Relaxed structures: CuNiSbS3

Biaxial strain was applied to CuNiSbS3 in the (001) plane. Positive strain is tensile. The atoms and the rest of the lattice relaxed, so that the only stress is the imposed one.

CuNiSbS3 (P212121), relaxed in r2SCAN (VASP):
{"group": "P2_12_12_1", "cell": {"a": 4.898, "b": 7.436, "c": 12.327}, "sites": [["Cu", "4a", 0.0205, 0.1208, 0.4365], ["Ni", "4a", 0.0086, 0.6295, 0.7486], ["S", "4a", 0.2143, 0.1257, 0.9096], ["S", "4a", 0.2194, 0.3768, 0.7045], ["S", "4a", 0.2228, 0.6292, 0.9075], ["Sb", "4a", 0.0475, 0.1276, 0.1333]]}

CuNiSbS3 (P212121), relaxed in PBEsol (VASP):
{"group": "P2_12_12_1", "cell": {"a": 4.777, "b": 7.374, "c": 12.135}, "sites": [["Cu", "4a", 0.0198, 0.118, 0.4411], ["Ni", "4a", 0.0108, 0.6326, 0.7465], ["S", "4a", 0.2213, 0.3784, 0.7028], ["S", "4a", 0.223, 0.1311, 0.9112], ["S", "4a", 0.2325, 0.6306, 0.9046], ["Sb", "4a", 0.0808, 0.1268, 0.1375]]}

CuNiSbS3 (P212121), -1% biaxial strain in the (001) plane, relaxed in r2SCAN (VASP):
{"group": "P2_12_12_1", "cell": {"a": 4.851, "b": 7.362, "c": 12.426}, "sites": [["Cu", "4a", 0.0203, 0.1202, 0.4377], ["Ni", "4a", 0.0086, 0.6294, 0.7487], ["S", "4a", 0.2107, 0.1269, 0.9097], ["S", "4a", 0.2208, 0.6286, 0.9073], ["S", "4a", 0.2251, 0.3767, 0.7046], ["Sb", "4a", 0.052, 0.128, 0.1331]]}

CuNiSbS3 (P212121), -1% biaxial strain in the (001) plane, relaxed in PBEsol (VASP):
{"group": "P2_12_12_1", "cell": {"a": 4.73, "b": 7.302, "c": 12.252}, "sites": [["Cu", "4a", 0.0202, 0.1178, 0.4418], ["Ni", "4a", 0.0094, 0.6321, 0.7469], ["S", "4a", 0.2193, 0.1324, 0.9111], ["S", "4a", 0.2275, 0.3782, 0.7031], ["S", "4a", 0.229, 0.6297, 0.9046], ["Sb", "4a", 0.0853, 0.1265, 0.137]]}

CuNiSbS3 (P212121), -0.5% biaxial strain in the (001) plane, relaxed in r2SCAN (VASP):
{"group": "P2_12_12_1", "cell": {"a": 4.875, "b": 7.399, "c": 12.376}, "sites": [["Cu", "4a", 0.0204, 0.1199, 0.4372], ["Ni", "4a", 0.0087, 0.6297, 0.7487], ["S", "4a", 0.2124, 0.1267, 0.9097], ["S", "4a", 0.222, 0.6292, 0.9074], ["S", "4a", 0.2221, 0.3771, 0.7045], ["Sb", "4a", 0.0497, 0.1276, 0.1333]]}

CuNiSbS3 (P212121), -0.5% biaxial strain in the (001) plane, relaxed in PBEsol (VASP):
{"group": "P2_12_12_1", "cell": {"a": 4.754, "b": 7.338, "c": 12.195}, "sites": [["Cu", "4a", 0.02, 0.1179, 0.4414], ["Ni", "4a", 0.0101, 0.6324, 0.7467], ["S", "4a", 0.2212, 0.1318, 0.9111], ["S", "4a", 0.2244, 0.3784, 0.703], ["S", "4a", 0.2307, 0.6302, 0.9046], ["Sb", "4a", 0.083, 0.1266, 0.1372]]}

CuNiSbS3 (P212121), +0.5% biaxial strain in the (001) plane, relaxed in r2SCAN (VASP):
{"group": "P2_12_12_1", "cell": {"a": 4.924, "b": 7.474, "c": 12.277}, "sites": [["Cu", "4a", 0.0206, 0.1208, 0.436], ["Ni", "4a", 0.0083, 0.6292, 0.7486], ["S", "4a", 0.2158, 0.1252, 0.9096], ["S", "4a", 0.2164, 0.3769, 0.7044], ["S", "4a", 0.224, 0.6297, 0.9076], ["Sb", "4a", 0.0448, 0.1273, 0.1334]]}

CuNiSbS3 (P212121), +0.5% biaxial strain in the (001) plane, relaxed in PBEsol (VASP):
{"group": "P2_12_12_1", "cell": {"a": 4.801, "b": 7.412, "c": 12.08}, "sites": [["Cu", "4a", 0.0193, 0.1183, 0.4407], ["Ni", "4a", 0.0112, 0.6326, 0.7464], ["S", "4a", 0.2182, 0.3784, 0.7028], ["S", "4a", 0.2249, 0.1301, 0.9112], ["S", "4a", 0.2341, 0.6311, 0.9046], ["Sb", "4a", 0.0783, 0.1269, 0.1376]]}

CuNiSbS3 (P212121), +1% biaxial strain in the (001) plane, relaxed in r2SCAN (VASP):
{"group": "P2_12_12_1", "cell": {"a": 4.949, "b": 7.511, "c": 12.227}, "sites": [["Cu", "4a", 0.0201, 0.1208, 0.4357], ["Ni", "4a", 0.0081, 0.6292, 0.7486], ["S", "4a", 0.2136, 0.3769, 0.7043], ["S", "4a", 0.2177, 0.1246, 0.9096], ["S", "4a", 0.2255, 0.6303, 0.9075], ["Sb", "4a", 0.0426, 0.1271, 0.1336]]}

CuNiSbS3 (P212121), +1% biaxial strain in the (001) plane, relaxed in PBEsol (VASP):
{"group": "P2_12_12_1", "cell": {"a": 4.825, "b": 7.449, "c": 12.024}, "sites": [["Cu", "4a", 0.0188, 0.1183, 0.4403], ["Ni", "4a", 0.0117, 0.6328, 0.7462], ["S", "4a", 0.2151, 0.3785, 0.7027], ["S", "4a", 0.2267, 0.1294, 0.9112], ["S", "4a", 0.2358, 0.6317, 0.9046], ["Sb", "4a", 0.0759, 0.1269, 0.1377]]}

CuNiSbS3 (P212121), +1% biaxial strain in the (001) plane, other dimensions held, relaxed in r2SCAN (VASP):
{"group": "P2_12_12_1", "cell": {"a": 4.949, "b": 7.511, "c": 12.329}, "sites": [["Cu", "4a", 0.0208, 0.1216, 0.4351], ["Ni", "4a", 0.0069, 0.6284, 0.7491], ["S", "4a", 0.2152, 0.1239, 0.9088], ["S", "4a", 0.2154, 0.3766, 0.7049], ["S", "4a", 0.2219, 0.6298, 0.9079], ["Sb", "4a", 0.0391, 0.127, 0.1327]]}

CuNiSbS3 (P212121), +1% biaxial strain in the (001) plane, other dimensions held, relaxed in PBEsol (VASP):
{"group": "P2_12_12_1", "cell": {"a": 4.825, "b": 7.449, "c": 12.136}, "sites": [["Cu", "4a", 0.0184, 0.1192, 0.4394], ["Ni", "4a", 0.0105, 0.6319, 0.7469], ["S", "4a", 0.2169, 0.3781, 0.7036], ["S", "4a", 0.2239, 0.1282, 0.9103], ["S", "4a", 0.2321, 0.6312, 0.9051], ["Sb", "4a", 0.0722, 0.1269, 0.1364]]}
